Trigonal SrIrCuZn from first principles

This crystal was derived from SrPdCuZn (R3m) by replacing Pd by Ir.

Structure relaxed by r2SCAN in a DFT program. Relaxed separately: the hybrid HSE06.

Computing times, on virtual CPUs of a shared AMD EPYC server
Method | k-points | One run
r2SCAN | 11×11×11 | 1.8 min on 1 CPU
r2SCAN+D3(BJ)-ATM | 11×11×11 | 2.1 min on 1 CPU
HSE06 | 9×9×9 | 58 s on 6 CPUs
HSEsol | 9×9×9 | 56 s on 6 CPUs
One run is the wall time to compute the 4-atom cell from scratch, at fixed geometry with those k-points, plus any analysis of its bands, orbitals and charges, which differs between methods.

The plasma energy is the unscreened one, from the bands' slopes on the Fermi surface, which was sampled on a fine grid of its own, and not on the k-mesh. It is not the plasmon's energy, which is shifted by transitions between bands. Among metals that have been measured, Drude fits to optical data mostly come within 10% of such values for simple and noble metals. They are up to about 40% lower for transition metals and their compounds, and lower still for strongly correlated ones. The mean over directions is a root mean square, and can be far from the value in any one direction: here the values in the basal plane and along c differ by a factor of up to 1.7. Spin-orbit coupling can matter with Ir: in tests on metals with 5d elements, it lowered the plasma energy by 5% typically and 17% at most. The resistivity is only the part that phonons cause in a perfect, ordered crystal, by the Boltzmann equation with harmonic phonons and no thermal expansion. In tests, half of 74 compounds measured 1.1 to 2 times r2SCAN's value, or 1.2 to 2.1 times PBEsol's, in part from their defects. A quarter measured more, carbides often several times as much, and a few about a third less than was computed. Spin-orbit coupling is left out, and can matter with Ir: in tests with Ta, W, Re, Ir and Pt, leaving it out put the resistivity 4 to 36% low. The mean over directions is the inverse of the mean conductivity, and is near a polycrystal's value. HSE06 tends to make a metal's bands too wide and its moments too large, so a GGA is often nearer to measurement.

The crystal is trigonal (R3m). Its primitive cell in POSCAR format:
SrIrCuZn
1.0
2.1576 3.7371 0
-2.1576 3.7371 0
0 -2.4914 5.2611
Cu Zn Sr Ir
1 1 1 1
Direct
0.1868 0.1868 0.5605
0.4926 0.4926 0.4779
0.0026 0.0026 0.0078
0.8125 0.8125 0.4374

Property | Method and value
Formation energy (eV/atom) | r2SCAN gives −0.248, HSE06 gives −0.214
Volume per atom (Å³) | r2SCAN gives 21.21, HSE06 gives 21.48
Resistivity from phonons at 300 K (mean over directions), in μΩ cm | r2SCAN gives 17.9
Drude plasma energy (mean over directions), in eV | r2SCAN gives 3.87

It has no band gap in r2SCAN. It has none in HSE06 or HSEsol either.

At 0 K, r2SCAN finds no imaginary vibration in a supercell of 256 atoms.